Li5FeNi4O10 (R-3m)

The starting structure is Materials Project mp-753971.

VASP relaxed the atoms and the lattice in PBE+U, with PBE PAW potentials (Li_sv, O, Fe_pv, Ni_pv), a 520 eV cutoff, Gaussian smearing of 0.05 eV, U = 5.3 eV on Fe d, U = 6.2 eV on Ni d and 9×9×9 k-points along the computed cell's own vectors. r2SCAN was run once at that geometry, with no U, from the same starting spins. The spins are collinear and spin–orbit coupling is left out, so no moment has an orbital part. An atom's moment is the part within a sphere round it, so the atoms' moments needn't add up to the cell's. In a test, such moments on V to Ni lay typically 0.2 to 0.4 μB from measured ordered moments. In a test, a search of spin orders like the one below ended with antiparallel spins for three in four known antiferromagnets, and with parallel ones for seven in eight ferromagnets.

Computing times, on virtual CPUs of a shared Intel Xeon server
Method | k-points | Work | Runs | Total CPU time
PBE+U (VASP) | 9×9×9 | 1 cell of 20 atoms, relaxed | 10 | 59 h
r2SCAN (VASP) | 9×9×9 | 1 cell of 20 atoms, fixed geometry | 1 | 11 h
A total includes any relaxation, mostly from another method's geometry, and further runs for band edges, spin states, other properties or references, whose cells and meshes can differ.

A machine-learned potential finds that the relaxed structure, once disturbed, distorts and gains about 13 meV per atom or more. In a metal, r2SCAN tends to overstate moments. The PBE+U formation energy is against the pure elements, each relaxed by the same method but with no U on Fe or Ni. It includes the fitted corrections of Wang et al. (2021) that the Materials Project uses: −0.687 eV for each O, −2.256 eV for each Fe and −2.541 eV for each Ni. In a test on known compounds, such values lay typically 0.05 eV per atom from measured enthalpies, and over 0.18 in one case of ten. It doesn't show whether the crystal is stable against other compounds.

Net spin moment of the 20-atom cell: PBE+U gives 9.00 μB, r2SCAN gives 9.00 μB
Formation energy: PBE+U gives −1.594 eV/atom
Volume: PBE+U gives 8.85 Å³ per atom

In PBE+U the state given has parallel spins, and no gap or one of under 0.1 eV. Its spins started with sizes of 5 μB on Fe and 3 μB on Ni. The crystal was first relaxed from a start with parallel spins, and two other patterns of signs were then tried at that geometry. The first state is the one given. The nearest other had antiparallel spins that don't cancel, with a net moment of 0.99 μB for this cell, and lay 2 meV per atom of Fe or Ni above it. So small a difference leaves the true order open. The relaxation kept the symmetry of the atoms and their starting spins. Any distortions of under 0.02 Å were then averaged out.

The crystal is trigonal, R-3m (No. 166, hexagonal axes), with a = 2.919 Å, c = 71.964 Å. These and the sites are of the conventional cell, and the computed one has 20 atoms.

Element | Site | Position | Spin moment in PBE+U (μB) | Spin moment in r2SCAN (μB)
Li | 6c | 0, 0, 0.2009 | 0.00 | 0.00
Li | 6c | 0, 0, 0.3996 | 0.00 | 0.00
Li | 3a | 0, 0, 0 | 0.00 | 0.00
O | 6c | 0, 0, 0.3514 | −0.19 | −0.01
O | 6c | 0, 0, 0.4477 | −0.17 | 0.00
O | 6c | 0, 0, 0.1508 | 0.28 | 0.36
O | 6c | 0, 0, 0.2491 | −0.20 | −0.02
O | 6c | 0, 0, 0.0482 | −0.20 | −0.02
Fe | 3b | 0, 0, 1/2 | 4.27 | 4.10
Ni | 6c | 0, 0, 0.0993 | 1.44 | 1.01
Ni | 6c | 0, 0, 0.3002 | 1.44 | 1.01